Relaxed structures: In2AlP3

One point defect at a time was put into In2AlP3: In interstitial; Ar interstitial. The perfect cell has 24 atoms. Its lattice was held, and the atoms relaxed.

A neutral In interstitial in In2AlP3 (P3m1), 24-atom cell, spin-polarized, relaxed in r2SCAN (VASP):
25
Lattice="8.1385 0 0 -4.0692 7.0481 0 0 0 9.9896" pbc="T T T"
Al -0.02 0.088 0.066
Al 4.089 0.088 0.066
Al -2.035 3.62 0.108
In 2.035 3.763 0.104
P 0.013 0.084 2.388
P 4.056 0.084 2.388
P -2.035 3.622 2.439
P 2.035 3.587 2.583
In 6.104 1.25 3.227
In -0.01 4.806 3.325
In 4.079 4.806 3.325
In 2.035 1.209 3.407
P 6.104 1.225 5.752
P 0.011 4.802 5.859
P 4.058 4.802 5.859
P 2.035 1.243 6.058
In -0.112 2.468 6.729
In 4.182 2.468 6.729
In -2.035 5.843 6.814
In 2.035 5.979 6.755
Al 2.035 1.286 8.584
P -0.121 2.409 9.321
P 4.191 2.409 9.321
P 2.035 6.145 9.268
P -2.035 5.919 9.394

A neutral In interstitial in In2AlP3 (P3m1), 24-atom cell, spin-polarized, relaxed in PBEsol (GPAW):
25
Lattice="8.1122 0 0 -4.0561 7.0254 0 0 0 9.9424" pbc="T T T"
Al -0.02 0.082 0.065
Al 4.076 0.082 0.065
Al -2.028 3.61 0.11
In 2.028 3.75 0.1
P 0.011 0.081 2.391
P 4.045 0.081 2.391
P -2.028 3.61 2.443
P 2.028 3.582 2.573
In 6.084 1.247 3.221
In -0.011 4.789 3.32
In 4.068 4.789 3.32
In 2.028 1.211 3.367
P 6.084 1.222 5.733
P 0.013 4.786 5.839
P 4.044 4.786 5.839
P 2.028 1.239 5.98
In -0.107 2.459 6.699
In 4.164 2.459 6.699
In 2.028 5.96 6.725
In -2.028 5.83 6.781
Al 2.028 1.284 8.508
P 2.028 6.119 9.223
P -0.114 2.407 9.281
P 4.17 2.407 9.281
P -2.028 5.9 9.351

A neutral Ar interstitial in In2AlP3 (P3m1), 24-atom cell, relaxed in r2SCAN (VASP):
25
Lattice="8.1385 0 0 -4.0692 7.0481 0 0 0 9.9896" pbc="T T T"
Al -2.007 3.558 0.043
Al 4.082 6.991 0.103
P 2.162 3.789 2.192
P 3.974 0.262 2.342
P 8.085 0.023 2.445
P -1.976 3.597 2.396
In 0.093 4.908 3.021
In 1.844 1.507 3.084
In 6.082 1.261 3.31
In 4.175 4.76 3.387
P 0.503 4.395 5.469
Ar -1.3 6.834 5.511
P 1.406 2.424 5.567
P 5.703 1.161 5.805
P 4.238 4.968 5.887
In 3.749 2.608 6.673
In 2.066 5.922 6.71
In -0.525 2.058 7.156
In -1.777 4.523 7.226
P 4.084 2.405 9.217
P 2.009 5.927 9.266
P -2.006 5.938 9.401
P 0.057 2.266 9.592
Al 2.097 3.569 9.893
Al 4.049 0.096 9.983

A neutral Ar interstitial in In2AlP3 (P3m1), 24-atom cell, relaxed in PBEsol (GPAW):
25
Lattice="8.1122 0 0 -4.0561 7.0254 0 0 0 9.9424" pbc="T T T"
Al -2.004 3.549 0.035
Al 4.068 6.947 0.091
P 2.151 3.794 2.19
P 3.954 0.288 2.342
P 8.054 0.008 2.436
P -1.966 3.587 2.391
In 0.085 4.915 2.999
In 1.819 1.51 3.061
In 6.071 1.258 3.303
In 4.163 4.734 3.389
P 0.467 4.386 5.445
P 1.402 2.414 5.534
Ar -1.285 6.83 5.496
P 5.679 1.17 5.786
P 4.236 4.988 5.872
In 3.735 2.629 6.636
In 2.042 5.903 6.673
In -0.495 1.992 7.138
In -1.743 4.462 7.175
P 4.081 2.395 9.161
P 1.996 5.904 9.216
P -1.994 5.912 9.33
P 0.055 2.254 9.569
Al 2.096 3.554 9.834
Al 4.034 0.094 9.934
